Relaxed structures: YNbO4

In YNbO4, every Y atom was replaced by Sc, La or Lu. Each began in the structure of YNbO4, and the atoms and the lattice relaxed within its symmetry.

YNbO4 (P-4m2), unstable to distortion according to a learned potential, relaxed in r2SCAN:
{"group": "P-4m2", "cell": {"a": 3.57, "c": 5.396}, "sites": [["Nb", "1a", 0, 0, 0], ["O", "2g", 0, 0.5, 0.1732], ["O", "2g", 0, 0.5, 0.7287], ["Y", "1c", 0.5, 0.5, 0.5]]}

YNbO4 (P-4m2), unstable to distortion according to a learned potential, relaxed in r2SCAN+D3(BJ)-ATM:
{"group": "P-4m2", "cell": {"a": 3.564, "c": 5.377}, "sites": [["Nb", "1a", 0, 0, 0], ["O", "2g", 0, 0.5, 0.1747], ["O", "2g", 0, 0.5, 0.7297], ["Y", "1c", 0.5, 0.5, 0.5]]}

ScNbO4 (P-4m2), unstable to distortion according to a learned potential, relaxed in r2SCAN:
{"group": "P-4m2", "cell": {"a": 3.492, "c": 5.197}, "sites": [["Nb", "1a", 0, 0, 0], ["O", "2g", 0, 0.5, 0.1746], ["O", "2g", 0, 0.5, 0.7044], ["Sc", "1c", 0.5, 0.5, 0.5]]}

ScNbO4 (P-4m2), unstable to distortion according to a learned potential, relaxed in r2SCAN+D3(BJ)-ATM:
{"group": "P-4m2", "cell": {"a": 3.486, "c": 5.177}, "sites": [["Nb", "1a", 0, 0, 0], ["O", "2g", 0, 0.5, 0.1761], ["O", "2g", 0, 0.5, 0.7054], ["Sc", "1c", 0.5, 0.5, 0.5]]}

LaNbO4 (P-4m2), unstable to distortion according to a learned potential, relaxed in r2SCAN:
{"group": "P-4m2", "cell": {"a": 3.619, "c": 5.776}, "sites": [["La", "1c", 0.5, 0.5, 0.5], ["Nb", "1a", 0, 0, 0], ["O", "2g", 0, 0.5, 0.1564], ["O", "2g", 0, 0.5, 0.7419]]}

LaNbO4 (P-4m2), unstable to distortion according to a learned potential, relaxed in r2SCAN+D3(BJ)-ATM:
{"group": "P-4m2", "cell": {"a": 3.613, "c": 5.757}, "sites": [["La", "1c", 0.5, 0.5, 0.5], ["Nb", "1a", 0, 0, 0], ["O", "2g", 0, 0.5, 0.1577], ["O", "2g", 0, 0.5, 0.7428]]}

LuNbO4 (P-4m2), unstable to distortion according to a learned potential, relaxed in r2SCAN:
{"group": "P-4m2", "cell": {"a": 3.546, "c": 5.336}, "sites": [["Lu", "1c", 0.5, 0.5, 0.5], ["Nb", "1a", 0, 0, 0], ["O", "2g", 0, 0.5, 0.1731], ["O", "2g", 0, 0.5, 0.721]]}

LuNbO4 (P-4m2), unstable to distortion according to a learned potential, relaxed in r2SCAN+D3(BJ)-ATM:
{"group": "P-4m2", "cell": {"a": 3.541, "c": 5.319}, "sites": [["Lu", "1c", 0.5, 0.5, 0.5], ["Nb", "1a", 0, 0, 0], ["O", "2g", 0, 0.5, 0.1745], ["O", "2g", 0, 0.5, 0.7218]]}

LaNbO4 (P-4m2), held on the lattice of YNbO4, relaxed in r2SCAN:
{"group": "P-4m2", "cell": {"a": 3.57, "c": 5.396}, "sites": [["La", "1c", 0.5, 0.5, 0.5], ["Nb", "1a", 0, 0, 0], ["O", "2g", 0, 0.5, 0.2396], ["O", "2g", 0, 0.5, 0.8149]]}

LaNbO4 (P-4m2), held on the lattice of YNbO4, relaxed in r2SCAN+D3(BJ)-ATM:
{"group": "P-4m2", "cell": {"a": 3.564, "c": 5.377}, "sites": [["La", "1c", 0.5, 0.5, 0.5], ["Nb", "1a", 0, 0, 0], ["O", "2g", 0, 0.5, 0.2382], ["O", "2g", 0, 0.5, 0.8129]]}
